Crystal record: Mn2FeSi (I4/mmm)

The starting structure is a calculated one from the Alexandria database (agm005760937).

How was it computed?
PBEsol: plane-wave DFT (VASP), gave the structure
LDA: plane-wave DFT (our DFT code), relaxed for itself

Computing times, on virtual CPUs of a shared AMD EPYC server
Method | k-points | One run
PBEsol (VASP) | 10×10×10 | not given
LDA (our DFT code) | 10×10×10 | 50 s on 1 CPU
MGGAC (VASP) | 10×10×10 | not given
RPA@PBEsol (VASP) | n/a | not given
PBEsol+DMFT (w2dynamics) | 12×12×12 | not given
One run is the wall time to compute the 8-atom cell from scratch, at fixed geometry with those k-points, plus any analysis of its bands, orbitals and charges, which differs between methods. The RPA's time for a cell covers about twenty starts of its program, on the primitive cell and several k-meshes, which count as one run. DMFT's k-points and times are for primitive cells, which can have fewer atoms, and one run covers its bands and all the iterations of its loop.

The formation energy's elemental references include antiferromagnetic fcc Mn. The anisotropy is the energy with the spins across an axis, as a mean over such directions, less that with them along it. Here that axis is the crystal's main axis of symmetry. It is the spin-orbit part alone, with no dipolar or shape energy, for a perfectly ordered crystal at 0 K, from the magnetic force theorem on a finer k-mesh than the one listed (in the first method, 17×17×17). In tests on 17 metals, PBEsol gave the measured sign for 16, but came within a factor of two for only 10. Bulk Mn2FeSi was computed with parallel spins. At its relaxed geometry under PBEsol, the lower of two antiparallel starts ends within 15 meV per magnetic atom, so the true order is left open.

Where are the atoms?
The crystal is tetragonal, I4/mmm (No. 139), with a = 3.903 Å, c = 11.197 Å. Its sites are Si 4e (0, 0, 0.3708); Mn 4c (0, 1/2, 0), 4e (0, 0, 0.1240); Fe 4d (0, 1/2, 1/4).

What does the calculation predict?
Property | Method and value
Formation energy (eV/atom) | LDA gives −0.361
Spin moment per atom (μB) | LDA gives 0.51
Volume per atom (Å³) | LDA gives 10.30
Magnetocrystalline anisotropy (positive for an easy axis), in meV/atom | LDA gives −0.021

MGGAC in the program VASP disagrees on the spin moment per atom, giving 1.58 μB. r2SCAN in our DFT code has no result, as it relaxes the crystal to another structure. The hybrid HISS in our DFT code has no result, as its electronic state failed the program's own checks. Dynamical mean-field theory (PBEsol+DMFT in w2dynamics; U = 6.6 eV and J = 0.82 eV on Fe d; U = 6 eV and J = 0.76 eV on Mn d) describes the paramagnet at 600 K. Such results depend on U and J. The paramagnet is a bad metal, in which d electrons of Mn scatter too strongly to form quasiparticles, so it has no mass enhancement. It has unscreened d moments of up to 2.4 μB.

What has been measured?
A sample of this composition has been made, with a cell that fits F-43m (Trecha et al., 2026).

What is known of its stability?
At 0 K, PBEsol in our DFT code finds no imaginary vibration at the zone centre. The RPA's numerical error is about 5 meV per atom in a crystal with a clear gap and 15 in one without (40 in a magnetic metal), or at times three times that, so it doesn't resolve smaller differences. Its formation energies count from magnetic elements whose own energies can be 0.1 to 0.2 eV per atom off. In RPA@PBEsol (VASP), at the PBEsol geometry and so with some strain energy, this crystal's formation energy from the elements is −0.239 eV/atom.